Relaxed structures: Sc3CoB2C2

Biaxial strain was applied to Sc3CoB2C2 in the (010) plane. Positive strain is tensile. Indices refer to the conventional cell of the ordered crystal (Imm2). The atoms and the rest of the lattice relaxed, so that the only stress is the imposed one.

Sc3CoB2C2 (Imm2), -1% biaxial strain in the (010) plane, relaxed in PBEsol (VASP):
{"group": "Imm2", "cell": {"a": 3.443, "b": 4.455, "c": 12.011}, "sites": [["B", "4d", 0, 0.1808, 0.6212], ["C", "4d", 0, 0.1605, 0.3771], ["Co", "2b", 0, 0.5, 0.4975], ["Sc", "2a", 0, 0, 0.1924], ["Sc", "2a", 0, 0, 0.8161], ["Sc", "2b", 0, 0.5, 0.9975]]}

Sc3CoB2C2 (Imm2), -0.5% biaxial strain in the (010) plane, relaxed in PBEsol (VASP):
{"group": "Imm2", "cell": {"a": 3.461, "b": 4.436, "c": 12.071}, "sites": [["B", "4d", 0, 0.1819, 0.6211], ["C", "4d", 0, 0.161, 0.3774], ["Co", "2b", 0, 0.5, 0.4971], ["Sc", "2a", 0, 0, 0.1925], ["Sc", "2a", 0, 0, 0.8158], ["Sc", "2b", 0, 0.5, 0.9976]]}

Sc3CoB2C2 (Imm2), +0.5% biaxial strain in the (010) plane, relaxed in PBEsol (VASP):
{"group": "Imm2", "cell": {"a": 3.496, "b": 4.393, "c": 12.193}, "sites": [["B", "4d", 0, 0.1846, 0.6209], ["C", "4d", 0, 0.162, 0.3779], ["Co", "2b", 0, 0.5, 0.4963], ["Sc", "2a", 0, 0, 0.193], ["Sc", "2a", 0, 0, 0.8153], ["Sc", "2b", 0, 0.5, 0.9978]]}

Sc3CoB2C2 (Imm2), +1% biaxial strain in the (010) plane, relaxed in PBEsol (VASP):
{"group": "Imm2", "cell": {"a": 3.513, "b": 4.368, "c": 12.253}, "sites": [["B", "4d", 0, 0.1865, 0.6208], ["C", "4d", 0, 0.1627, 0.3783], ["Co", "2b", 0, 0.5, 0.4957], ["Sc", "2a", 0, 0, 0.1932], ["Sc", "2a", 0, 0, 0.815], ["Sc", "2b", 0, 0.5, 0.9979]]}

Sc3CoB2C2 (Imm2), +1% biaxial strain in the (010) plane, other dimensions held, relaxed in PBEsol (VASP):
{"group": "Imm2", "cell": {"a": 3.513, "b": 4.415, "c": 12.253}, "sites": [["B", "4d", 0, 0.184, 0.6206], ["C", "4d", 0, 0.1612, 0.378], ["Co", "2b", 0, 0.5, 0.4963], ["Sc", "2a", 0, 0, 0.1928], ["Sc", "2a", 0, 0, 0.8156], ["Sc", "2b", 0, 0.5, 0.998]]}
